Relaxed structures: TiSnSe4

Sheets with different numbers of (100) layers were taken from layered TiSnSe4, stacked as in the bulk. Indices refer to the conventional cell of the ordered crystal (P2/c). Each sheet stands free in vacuum, and its atoms and in-plane lattice relaxed.

TiSnSe4 (P2/c), relaxed in HSE06+D3 (VASP):
{"group": "P2/c", "cell": {"a": 6.261, "b": 7.479, "c": 6.352, "beta": 90.69}, "sites": [["Se", "4g", 0.2418, 0.1403, 0.0916], ["Se", "4g", 0.2455, 0.3875, 0.5728], ["Sn", "2e", 0, 0.1207, 0.75], ["Ti", "2e", 0, 0.3991, 0.25]]}

TiSnSe4 (P2/c), relaxed in LDA (CP2K):
{"group": "P2/c", "cell": {"a": 5.802, "b": 7.429, "c": 6.32, "beta": 90.48}, "sites": [["Se", "4g", 0.2612, 0.1435, 0.0965], ["Se", "4g", 0.266, 0.3903, 0.5702], ["Sn", "2e", 0, 0.1226, 0.75], ["Ti", "2e", 0, 0.3994, 0.25]]}

A sheet of TiSnSe4 (P2/c), 1 layer, relaxed in HSE06+D3 (VASP):
12
Lattice="7.4732 0 0 0 6.3584 0 0 0 16.1133" pbc="T T F"
Se 1.047 2.613 6.538
Se 4.577 2.736 6.515
Se 6.427 5.793 6.538
Se 2.897 5.915 6.515
Ti 2.979 1.59 8.057
Sn 6.571 1.59 8.057
Sn 0.902 4.769 8.057
Ti 4.494 4.769 8.057
Se 4.577 0.443 9.598
Se 1.047 0.566 9.575
Se 2.897 3.622 9.598
Se 6.427 3.745 9.575

A sheet of TiSnSe4 (P2/c), 1 layer, relaxed in rVV10 (our DFT code):
12
Lattice="7.6133 0 0 0 6.4909 0 0 0 16.1133" pbc="T T F"
Se 1.096 2.653 6.499
Se 4.646 2.815 6.477
Se 6.518 5.898 6.499
Se 2.967 6.061 6.477
Ti 3.075 1.623 8.057
Sn 6.713 1.623 8.057
Sn 0.9 4.868 8.057
Ti 4.539 4.868 8.057
Se 4.646 0.43 9.637
Se 1.096 0.592 9.614
Se 2.967 3.676 9.637
Se 6.518 3.838 9.614

A sheet of TiSnSe4 (P2/c), 1 layer, relaxed in r2SCAN+D3(BJ) (our DFT code):
12
Lattice="7.4831 0 0 0 6.3925 0 0 0 16.1133" pbc="T T F"
Se 1.046 2.628 6.529
Se 4.589 2.749 6.512
Se 6.437 5.824 6.529
Se 2.894 5.945 6.512
Ti 2.989 1.598 8.057
Sn 6.584 1.598 8.057
Sn 0.899 4.794 8.057
Ti 4.494 4.794 8.057
Se 4.589 0.447 9.601
Se 1.046 0.568 9.584
Se 2.894 3.643 9.601
Se 6.437 3.764 9.584

A sheet of TiSnSe4 (P2/c), 1 layer, relaxed in LDA (CP2K):
12
Lattice="7.3217 0 0 0 6.2981 0 0 0 16.1133" pbc="T T F"
Se 1.039 2.567 6.538
Se 4.462 2.73 6.493
Se 6.283 5.716 6.538
Se 2.86 5.879 6.493
Ti 2.941 1.575 8.057
Sn 6.425 1.575 8.057
Sn 0.896 4.724 8.057
Ti 4.381 4.724 8.057
Se 4.462 0.419 9.62
Se 1.039 0.582 9.575
Se 2.86 3.568 9.62
Se 6.283 3.731 9.575

A sheet of TiSnSe4 (P2/c), 2 layers, relaxed in HSE06+D3 (VASP):
24
Lattice="7.4721 0 0 0 6.3533 0 0 0 22.1005" pbc="T T F"
Se 1.059 2.607 6.37
Se 4.566 2.731 6.364
Se 6.413 5.783 6.37
Se 2.906 5.907 6.364
Ti 2.979 1.586 7.925
Sn 6.569 1.594 7.869
Sn 0.903 4.771 7.869
Ti 4.493 4.762 7.925
Se 4.585 0.441 9.446
Se 1.035 0.561 9.405
Se 2.888 3.618 9.446
Se 6.437 3.737 9.405
Se 1.035 2.531 12.696
Se 4.585 2.651 12.654
Se 6.437 5.708 12.696
Se 2.888 5.827 12.654
Ti 2.979 1.506 14.175
Sn 6.569 1.498 14.231
Sn 0.903 4.674 14.231
Ti 4.493 4.683 14.175
Se 4.566 0.361 15.736
Se 1.059 0.485 15.731
Se 2.906 3.538 15.736
Se 6.413 3.662 15.731

A sheet of TiSnSe4 (P2/c), 2 layers, relaxed in rVV10 (our DFT code):
24
Lattice="7.623 0 0 0 6.4962 0 0 0 22.1005" pbc="T T F"
Se 1.148 2.64 6.387
Se 4.624 2.803 6.435
Se 6.475 5.888 6.387
Se 2.999 6.051 6.435
Sn 6.721 1.651 7.878
Sn 0.902 4.899 7.878
Ti 3.07 1.664 8.076
Ti 4.553 4.912 8.076
Se 1.05 0.591 9.503
Se 6.573 3.839 9.503
Se 4.669 0.431 9.602
Se 2.954 3.679 9.602
Se 4.669 2.73 12.499
Se 2.954 5.978 12.499
Se 1.05 2.571 12.598
Se 6.573 5.819 12.598
Ti 3.07 1.497 14.024
Ti 4.553 4.746 14.024
Sn 6.721 1.511 14.223
Sn 0.902 4.759 14.223
Se 4.624 0.359 15.665
Se 1.148 0.521 15.713
Se 2.999 3.607 15.665
Se 6.475 3.769 15.713

A sheet of TiSnSe4 (P2/c), 2 layers, relaxed in r2SCAN+D3(BJ) (our DFT code):
24
Lattice="7.4836 0 0 0 6.3908 0 0 0 22.1005" pbc="T T F"
Se 1.063 2.617 6.428
Se 4.571 2.742 6.441
Se 6.42 5.813 6.428
Se 2.913 5.937 6.441
Sn 6.58 1.605 7.924
Sn 0.903 4.8 7.924
Ti 2.986 1.592 8.018
Ti 4.497 4.788 8.018
Se 4.603 0.442 9.529
Se 1.026 0.561 9.481
Se 2.881 3.638 9.529
Se 6.457 3.756 9.481
Se 1.026 2.549 12.62
Se 4.603 2.668 12.571
Se 6.457 5.745 12.62
Se 2.881 5.863 12.571
Ti 2.986 1.518 14.083
Ti 4.497 4.713 14.083
Sn 6.58 1.505 14.176
Sn 0.903 4.701 14.176
Se 4.571 0.369 15.66
Se 1.063 0.493 15.672
Se 2.913 3.564 15.66
Se 6.42 3.688 15.672

A sheet of TiSnSe4 (P2/c), 2 layers, relaxed in LDA (CP2K):
24
Lattice="7.3329 0 0 0 6.3015 0 0 0 22.1005" pbc="T T F"
Se 1.087 2.533 6.538
Se 6.246 5.684 6.538
Se 4.427 2.714 6.556
Se 2.906 5.865 6.556
Sn 6.427 1.581 7.991
Sn 0.906 4.732 7.991
Ti 2.938 1.585 8.183
Ti 4.394 4.736 8.183
Se 0.997 0.566 9.572
Se 6.336 3.717 9.572
Se 4.492 0.407 9.695
Se 2.841 3.558 9.695
Se 4.492 2.66 12.406
Se 2.841 5.811 12.406
Se 0.997 2.501 12.528
Se 6.336 5.652 12.528
Ti 2.938 1.481 13.917
Ti 4.394 4.632 13.917
Sn 6.427 1.486 14.109
Sn 0.906 4.637 14.109
Se 4.427 0.353 15.544
Se 2.906 3.504 15.544
Se 1.087 0.534 15.562
Se 6.246 3.685 15.562
